Computed properties of Cs2PtAuO6 (Fm-3m)

Cs2PtAuO6 was modelled from Cs2PdAgF6 (Fm-3m; itself made from Rb2PdAgF6 by substitution) by replacing Ag by Au, then replacing Pd by Pt, then replacing F by O.

PBE: plane-wave DFT (VASP), gave the structure
SevenNet-l3i5: machine-learned potential, relaxed for itself

Computing times, on virtual CPUs of a shared server
Method | k-points | One run
PBE (VASP) | 6×6×6 | 2.6 min on 1 CPU
TPSS (VASP) | 6×6×6 | 4.9 min on 2 CPUs
SevenNet-l3i5 | n/a | 1 s on 1 CPU
One run is the wall time to compute the 10-atom cell from scratch, at fixed geometry with those k-points, plus any analysis of its bands, orbitals and charges, which differs between methods.

A machine-learned potential finds that this structure, once disturbed, distorts and gains at least 196 meV per atom. The density of states is a broadened average over interpolated bands, and can be 20% or more from the value at the Fermi level itself.

Cubic, Fm-3m (No. 225), with a = 8.516 Å
O 24e (0, 0, 0.232)
Pt 4a (0, 0, 0)
Au 4b (0, 0, 1/2)
Cs 8c (1/4, 1/4, 1/4)

Method | Formation energy (eV/atom) | Volume per atom (Å³) | Density of states at E_F (states/eV per atom)
PBE | −0.296 | 15.44 | 1.24
SevenNet-l3i5 | −0.234 | 15.56 | n/a

It has no band gap in PBE. Local-orbital PW91 in the program SIESTA disagrees on the formation energy, giving −0.491 eV/atom.

At 0 K, SevenNet-l3i5 finds it unstable against strain.